Trigonal LaZrCo2Ge2 from first principles

LaZrCo2Ge2 was built from LaZrNi2Ge2 (P-3m1) by replacing Ni by Co.

Structure relaxed by r2SCAN in the program VASP. Also run on that structure: the hybrid HSE06 (VASP) and RPA@r2SCAN (VASP). Relaxed separately: PBEsol (VASP).

Computing times, on virtual CPUs of a shared Intel Xeon server
Method | k-points | One run
r2SCAN (VASP) | 10×10×5 | not given
PBEsol (VASP) | 10×10×5 | not given
HSE06 (VASP) | 8×8×4 | not given
RPA@r2SCAN (VASP) | n/a | not given
PBEsol+DMFT (w2dynamics) | 10×10×6 | 5.2 min on 8 CPUs
One run is the wall time to compute the 6-atom cell from scratch, at fixed geometry with those k-points, plus any analysis of its bands, orbitals and charges, which differs between methods. HSE06 (VASP) takes its exact exchange from every second k-point along each axis. The RPA's time for a cell covers about twenty starts of its program, on the primitive cell and several k-meshes, which count as one run. DMFT's k-points and times are for primitive cells, which can have fewer atoms, and one run covers its bands and all the iterations of its loop.

The properties listed below are for a state with no moment on Co. The RPA's numerical error is about 5 meV per atom in a crystal with a clear gap and 15 in one without, or at times three times that, so it doesn't resolve smaller differences. Its formation energies count from magnetic elements whose own energies can be 0.1 to 0.2 eV per atom off. HSE06 tends to make a metal's bands too wide and its moments too large, so a GGA is often nearer to measurement. The density of states is a broadened average over interpolated bands, and can be 20% or more from the value at the Fermi level itself.

Formation energy (eV/atom): r2SCAN gives −0.635, PBEsol gives −0.705, RPA@r2SCAN gives −0.626
Volume per atom (Å³): r2SCAN gives 18.37, PBEsol gives 17.84
Density of states at E_F (states/eV per atom): r2SCAN gives 0.60, HSE06 gives 0.35, PBEsol gives 0.71

It has no band gap in r2SCAN, and the states at the Fermi level are mainly Co d. It has none in HSE06 either. VdW-DF2 in the program VASP disagrees on the volume per atom, giving 19.97 Å³. Dynamical mean-field theory (PBEsol+DMFT in w2dynamics; U = 7.3 eV and J = 0.88 eV on Co d; no 4f states) describes the paramagnet at 600 K. Such results depend on U and J. The paramagnet is a Fermi liquid. It has a mass enhancement of 1.3 and no large unscreened d moment.

At 0 K, the machine-learned potential MACE-MPA-0 finds no imaginary vibration in a supercell of 24 atoms.

The crystal is trigonal (P-3m1). Its primitive cell in POSCAR format:
LaZrCo2Ge2
1.0
4.2127 0 0
-2.1064 3.6483 0
0 0 7.1728
Co Ge Zr La
2 2 1 1
Direct
0.3333 0.6667 0.3803
0.6667 0.3333 0.6197
0.3333 0.6667 0.7229
0.6667 0.3333 0.2771
0 0 0.5
0 0 0